Relaxed structures: Au5Cu3

In Au5Cu3, every Au atom was replaced by Li, Zn or Ag. Each began in the structure of Au5Cu3, and the atoms and the lattice relaxed within its symmetry.

Li5Cu3 (P4/mmm), relaxed in PBEsol (doubtful: two programs disagree under PBEsol):
{"group": "P4/mmm", "cell": {"a": 2.625, "c": 15.816}, "sites": [["Cu", "1a", 0, 0, 0], ["Cu", "2h", 0.5, 0.5, 0.3849], ["Li", "1b", 0, 0, 0.5], ["Li", "2g", 0, 0, 0.2702], ["Li", "2h", 0.5, 0.5, 0.1151]]}

Zn5Cu3 (P4/mmm), unstable to distortion according to a learned potential, relaxed in PBEsol (doubtful: two programs disagree under PBEsol):
{"group": "P4/mmm", "cell": {"a": 2.844, "c": 12.539}, "sites": [["Cu", "1a", 0, 0, 0], ["Cu", "2h", 0.5, 0.5, 0.3792], ["Zn", "1b", 0, 0, 0.5], ["Zn", "2g", 0, 0, 0.258], ["Zn", "2h", 0.5, 0.5, 0.1214]]}

Ag5Cu3 (P4/mmm), relaxed in PBEsol (doubtful: two programs disagree under PBEsol):
{"group": "P4/mmm", "cell": {"a": 2.803, "c": 14.97}, "sites": [["Ag", "1b", 0, 0, 0.5], ["Ag", "2g", 0, 0, 0.2601], ["Ag", "2h", 0.5, 0.5, 0.1197], ["Cu", "1a", 0, 0, 0], ["Cu", "2h", 0.5, 0.5, 0.38]]}

Li5Cu3 (P4/mmm), held on the lattice of Au5Cu3, relaxed in r2SCAN (doubtful: two programs disagree under PBEsol):
{"group": "P4/mmm", "cell": {"a": 2.869, "c": 14.872}, "sites": [["Cu", "1a", 0, 0, 0], ["Cu", "2h", 0.5, 0.5, 0.3939], ["Li", "1b", 0, 0, 0.5], ["Li", "2g", 0, 0, 0.2811], ["Li", "2h", 0.5, 0.5, 0.1116]]}

Li5Cu3 (P4/mmm), held on the lattice of Au5Cu3, relaxed in PBEsol (doubtful: two programs disagree under PBEsol):
{"group": "P4/mmm", "cell": {"a": 2.841, "c": 14.788}, "sites": [["Cu", "1a", 0, 0, 0], ["Cu", "2h", 0.5, 0.5, 0.3923], ["Li", "1b", 0, 0, 0.5], ["Li", "2g", 0, 0, 0.279], ["Li", "2h", 0.5, 0.5, 0.1123]]}
